Computed properties of Cs2H6GeO6 (R-3)

This crystal was derived from K2H6PbO6 (R-3) by replacing Pb by Ge, then replacing K by Cs. Relaxed with PBEsol (VASP) in place of PBEsol (our DFT code), this cell has proportions that differ by 2%, so its geometry is uncertain.

We optimised the atoms and lattice with plane-wave PBEsol in our DFT code, keeping the symmetry. We then ran the hybrid HSE06 (VASP) on the result. For comparison we relaxed it with the machine-learned potential SevenNet-l3i5 and r2SCAN (our DFT code).

Computing times, on virtual CPUs of a shared AMD EPYC server
Method | k-points | One run
PBEsol (our DFT code) | 5×5×5 | 22 s on 1 CPU
r2SCAN (our DFT code) | 5×5×5 | 16 s on 1 CPU
r2SCAN0 (VASP) | 3×3×3 | not given
HSE06 (VASP) | 3×3×3 | not given
HSE06+BSE (VASP) | 5×5×5 | not given
SevenNet-l3i5 | n/a | under 1 s on 1 CPU
One run is the wall time to compute the 15-atom cell from scratch, at fixed geometry with those k-points, plus any analysis of its bands, orbitals and charges, which differs between methods. The time of a method with +BSE in its name includes its semilocal bands and screening, but not the run whose gap it borrows.

The crystal is trigonal, R-3 (No. 148, hexagonal axes), with a = 7.069 Å, c = 12.489 Å. Its sites are H 18f (0.2093, 0.2765, 0.1285); O 18f (0.0784, 0.2507, 0.0890); Cs 6c (0, 0, 0.3077); Ge 3a (0, 0, 0). Ge has 6 O at 1.92 Å.

Property | Method and value
Band gap (eV) | PBEsol gives 3.94, HSE06 gives 5.87, r2SCAN gives 4.68
Formation energy (eV/atom) | PBEsol gives −1.385, SevenNet-l3i5 gives −1.290, r2SCAN gives −1.406
Volume per atom (Å³) | PBEsol gives 12.01, SevenNet-l3i5 gives 13.28, r2SCAN gives 12.70
Mean static permittivity | PBEsol gives 7.1, r2SCAN gives 6.4
Bulk modulus (GPa) | PBEsol gives 21, SevenNet-l3i5 gives 15, r2SCAN gives 19
Harmonic-mean electron mass (m_e) | PBEsol gives 0.400, r2SCAN gives 0.426
Long-wavelength refractive index | PBEsol gives 1.69, r2SCAN gives 1.60
Shear modulus (GPa) | PBEsol gives 5, SevenNet-l3i5 gives 5, r2SCAN gives 6
Debye temperature from elasticity (K) | PBEsol gives 165, SevenNet-l3i5 gives 169, r2SCAN gives 181
Highest TO phonon at Γ (cm⁻¹) | PBEsol gives 3527, SevenNet-l3i5 gives 3655, r2SCAN gives 3733

In PBEsol the gap is indirect; the valence edge is mainly O p. Excitons were added by the Bethe-Salpeter equation (HSE06+BSE, in VASP), on PBEsol bands moved rigidly to the gap of HSE06. In tests, such excitons' binding energies lay up to 35% above those of published calculations. The ions are held still. In a polar crystal their screening weakens the real binding, at times severalfold if it is well under 1 eV. The equation's k-mesh and limited bands can put its refractive index 5% off, or 10% near the absorption edge. HSE06's gap is often 1 to 3 eV too narrow in a wide-gap crystal, and about 1 eV in a thin film, which puts the excitons too low by as much, and an index up to 15% too high. In HSE06+BSE, the lowest direct exciton's binding energy is 0.85 eV and the mean refractive index at 589 nm is 1.74. The binding energy counts from the smallest direct gap, and that exciton is dark or weak.

At 0 K, PBEsol finds no imaginary vibration at the zone centre.